TaNbP2O10 (P4mm)

TaNbP2O10 was built from NbPO5 (P4/nmm) by replacing 50% of the Nb by Ta in an ordered pattern.

How was it computed?
The geometry is from PBE (our DFT code, 420 eV cutoff) under symmetry constraints. Single-point runs followed with the hybrid HSE03 (VASP). Values from the machine-learned potential MACE-MPA-0 follow a separate relaxation.

Computing times, on virtual CPUs of a shared Intel Xeon (Granite Rapids) server
Method | k-points | One run
PBE (our DFT code) | 4×4×6 | 48 s on 1 CPU
r2SCAN (our DFT code) | 4×4×6 | 35 s on 1 CPU
HSE03 (VASP) | 2×2×3 | not given
MACE-MPA-0 | n/a | under 1 s on 1 CPU
One run is the wall time to compute the 14-atom cell from scratch, at fixed geometry with those k-points, plus any analysis of its bands, orbitals and charges, which differs between methods.

The HSE03 k-mesh misses a band edge, which was reached by a step of 0.13 eV along the PBE bands. The formation energy's elemental references include orthorhombic P.

Where are the atoms?
The crystal is tetragonal (P4mm). Its primitive cell in fractional coordinates:
a, b, c = 6.501, 6.501, 4.123 Å; α, β, γ = 90°, 90°, 90°
O 0 0.8051 0.713
O 0 0.1949 0.713
O 0 0.5 0.2038
O 0.5 0 0.793
O 0.6949 0.5 0.713
O 0.3051 0.5 0.713
O 0.1948 0 0.2863
O 0.5 0.3052 0.2863
O 0.5 0.6948 0.2863
O 0.8052 0 0.2863
P 0 0 0.5
P 0.5 0.5 0.5
Ta 0.5 0 0.2306
Nb 0 0.5 0.7756

What is known of its stability?
At 0 K, PBE finds no imaginary vibration at the zone centre, though r2SCAN in our DFT code finds it unstable, with imaginary vibration at the zone centre (down to 35i cm⁻¹).

What does the calculation predict?
Band gap (eV): PBE gives 3.25, HSE03 gives 4.50
Formation energy (eV/atom): PBE gives −2.508, MACE-MPA-0 gives −2.675
Volume per atom (Å³): PBE gives 12.45, MACE-MPA-0 gives 12.50
Bulk modulus (GPa): PBE gives 99, MACE-MPA-0 gives 101

In PBE the gap is indirect; the valence edge is mainly O p; the conduction edge is mainly Nb d. r2SCAN in our DFT code disagrees on the bulk modulus, giving 127 GPa.